Relaxed structures: NbW3S5Se3

One point defect at a time was put into NbW3S5Se3: S vacancy (site 2 of 5); W vacancy (site 3 of 3); Nb-on-W antisite (site 3 of 3). The perfect cell has 36 atoms. Its lattice was held, and the atoms relaxed.

NbW3S5Se3 (P3m1), relaxed in r2SCAN+D3(BJ) (VASP):
{"group": "P3m1", "cell": {"a": 3.253, "c": 25.158}, "sites": [["Nb", "1b", "1/3", "2/3", 0.8689], ["S", "1b", "1/3", "2/3", 0.0621], ["S", "1b", "1/3", "2/3", 0.5662], ["S", "1b", "1/3", "2/3", 0.6881], ["S", "1c", "2/3", "1/3", 0.3139], ["S", "1c", "2/3", "1/3", 0.8071], ["Se", "1b", "1/3", "2/3", 0.1897], ["Se", "1c", "2/3", "1/3", 0.4416], ["Se", "1c", "2/3", "1/3", 0.9386], ["W", "1b", "1/3", "2/3", 0.3743], ["W", "1c", "2/3", "1/3", 0.1224], ["W", "1c", "2/3", "1/3", 0.6272]]}

NbW3S5Se3 (P3m1), relaxed in rev-vdW-DF2 (VASP):
{"group": "P3m1", "cell": {"a": 3.253, "c": 25.168}, "sites": [["Nb", "1c", "2/3", "1/3", 0.8688], ["S", "1b", "1/3", "2/3", 0.3133], ["S", "1b", "1/3", "2/3", 0.8065], ["S", "1c", "2/3", "1/3", 0.0613], ["S", "1c", "2/3", "1/3", 0.5656], ["S", "1c", "2/3", "1/3", 0.6887], ["Se", "1b", "1/3", "2/3", 0.4425], ["Se", "1b", "1/3", "2/3", 0.9392], ["Se", "1c", "2/3", "1/3", 0.1904], ["W", "1b", "1/3", "2/3", 0.1222], ["W", "1b", "1/3", "2/3", 0.6271], ["W", "1c", "2/3", "1/3", 0.3743]]}

A neutral S vacancy (site 2 of 5) in NbW3S5Se3 (P3m1), 36-atom cell, relaxed in r2SCAN+D3(BJ) (VASP):
{"group": "P31m", "cell": {"a": 5.635, "c": 25.158}, "sites": [["Nb", "1a", 0, 0, 0.1313], ["Nb", "2b", "1/3", "2/3", 0.1314], ["S", "1a", 0, 0, 0.3142], ["S", "1a", 0, 0, 0.9377], ["S", "2b", "1/3", "2/3", 0.3125], ["S", "2b", "1/3", "2/3", 0.4342], ["S", "2b", "1/3", "2/3", 0.9377], ["S", "3c", 0, 0.3331, 0.1932], ["S", "3c", 0, 0.3335, 0.6853], ["Se", "1a", 0, 0, 0.8101], ["Se", "2b", "1/3", "2/3", 0.8101], ["Se", "3c", 0, 0.3328, 0.5576], ["Se", "3c", 0, 0.3335, 0.0616], ["W", "1a", 0, 0, 0.625], ["W", "2b", "1/3", "2/3", 0.6249], ["W", "3c", 0, 0.3314, 0.3735], ["W", "3c", 0, "1/3", 0.8774]]}

A neutral S vacancy (site 2 of 5) in NbW3S5Se3 (P3m1), 36-atom cell, relaxed in rev-vdW-DF2 (VASP):
{"group": "P31m", "cell": {"a": 5.635, "c": 25.168}, "sites": [["Nb", "1a", 0, 0, 0.1315], ["Nb", "2b", "1/3", "2/3", 0.1317], ["S", "1a", 0, 0, 0.313], ["S", "1a", 0, 0, 0.9386], ["S", "2b", "1/3", "2/3", 0.3116], ["S", "2b", "1/3", "2/3", 0.4345], ["S", "2b", "1/3", "2/3", 0.9386], ["S", "3c", 0, 0.333, 0.1939], ["S", "3c", 0, 0.3335, 0.6861], ["Se", "1a", 0, 0, 0.8094], ["Se", "2b", "1/3", "2/3", 0.8094], ["Se", "3c", 0, 0.3328, 0.5569], ["Se", "3c", 0, 0.3335, 0.0611], ["W", "1a", 0, 0, 0.6251], ["W", "2b", "1/3", "2/3", 0.625], ["W", "3c", 0, 0.3309, 0.3733], ["W", "3c", 0, 0.3333, 0.8776]]}

A neutral W vacancy (site 3 of 3) in NbW3S5Se3 (P3m1), 36-atom cell, relaxed in r2SCAN+D3(BJ) (VASP):
{"group": "P31m", "cell": {"a": 5.635, "c": 25.158}, "sites": [["Nb", "3c", 0, 0.6666, 0.1295], ["S", "1a", 0, 0, 0.1912], ["S", "1a", 0, 0, 0.6862], ["S", "2b", "1/3", "2/3", 0.1912], ["S", "2b", "1/3", "2/3", 0.6859], ["S", "3c", 0, 0.6611, 0.9391], ["S", "3c", 0, 0.6667, 0.3107], ["S", "3c", 0, 0.6667, 0.4326], ["Se", "1a", 0, 0, 0.0599], ["Se", "1a", 0, 0, 0.5584], ["Se", "2b", "1/3", "2/3", 0.0597], ["Se", "2b", "1/3", "2/3", 0.5583], ["Se", "3c", 0, 0.6533, 0.8135], ["W", "1a", 0, 0, 0.3716], ["W", "2b", "1/3", "2/3", 0.3716], ["W", "2b", "1/3", "2/3", 0.8842], ["W", "3c", 0, 0.6665, 0.6256]]}

A neutral W vacancy (site 3 of 3) in NbW3S5Se3 (P3m1), 36-atom cell, relaxed in rev-vdW-DF2 (VASP):
{"group": "P31m", "cell": {"a": 5.635, "c": 25.168}, "sites": [["Nb", "3c", 0, 0.6666, 0.1295], ["S", "1a", 0, 0, 0.1917], ["S", "1a", 0, 0, 0.6867], ["S", "2b", "1/3", "2/3", 0.1917], ["S", "2b", "1/3", "2/3", 0.6866], ["S", "3c", 0, 0.6631, 0.94], ["S", "3c", 0, 0.6667, 0.31], ["S", "3c", 0, 0.6667, 0.4332], ["Se", "1a", 0, 0, 0.0591], ["Se", "1a", 0, 0, 0.5575], ["Se", "2b", "1/3", "2/3", 0.0589], ["Se", "2b", "1/3", "2/3", 0.5574], ["Se", "3c", 0, 0.6634, 0.8132], ["W", "1a", 0, 0, 0.3716], ["W", "2b", "1/3", "2/3", 0.3716], ["W", "2b", "1/3", "2/3", 0.8844], ["W", "3c", 0, 0.6664, 0.6256]]}

A neutral Nb-on-W antisite (site 3 of 3) in NbW3S5Se3 (P3m1), 36-atom cell, relaxed in r2SCAN+D3(BJ) (VASP):
{"group": "P31m", "cell": {"a": 5.635, "c": 25.158}, "sites": [["Nb", "1a", 0, 0, 0.8787], ["Nb", "3c", 0, 0.6666, 0.1305], ["S", "1a", 0, 0, 0.1923], ["S", "1a", 0, 0, 0.6864], ["S", "2b", "1/3", "2/3", 0.1923], ["S", "2b", "1/3", "2/3", 0.6863], ["S", "3c", 0, 0.6588, 0.9389], ["S", "3c", 0, 0.6667, 0.3116], ["S", "3c", 0, 0.6667, 0.4335], ["Se", "1a", 0, 0, 0.0608], ["Se", "1a", 0, 0, 0.5587], ["Se", "2b", "1/3", "2/3", 0.0608], ["Se", "2b", "1/3", "2/3", 0.5587], ["Se", "3c", 0, 0.6617, 0.8105], ["W", "1a", 0, 0, 0.3725], ["W", "2b", "1/3", "2/3", 0.3725], ["W", "2b", "1/3", "2/3", 0.8784], ["W", "3c", 0, 0.6667, 0.626]]}

A neutral Nb-on-W antisite (site 3 of 3) in NbW3S5Se3 (P3m1), 36-atom cell, relaxed in rev-vdW-DF2 (VASP):
{"group": "P31m", "cell": {"a": 5.635, "c": 25.168}, "sites": [["Nb", "1a", 0, 0, 0.8788], ["Nb", "3c", 0, 0.6669, 0.1306], ["S", "1a", 0, 0, 0.193], ["S", "1a", 0, 0, 0.687], ["S", "2b", "1/3", "2/3", 0.1929], ["S", "2b", "1/3", "2/3", 0.6869], ["S", "3c", 0, 0.6594, 0.9398], ["S", "3c", 0, 0.6667, 0.3109], ["S", "3c", 0, 0.6667, 0.434], ["Se", "1a", 0, 0, 0.06], ["Se", "1a", 0, 0, 0.5578], ["Se", "2b", "1/3", "2/3", 0.0601], ["Se", "2b", "1/3", "2/3", 0.5578], ["Se", "3c", 0, 0.6621, 0.8098], ["W", "1a", 0, 0, 0.3725], ["W", "2b", "1/3", "2/3", 0.3725], ["W", "2b", "1/3", "2/3", 0.8786], ["W", "3c", 0, 0.6667, 0.6259]]}
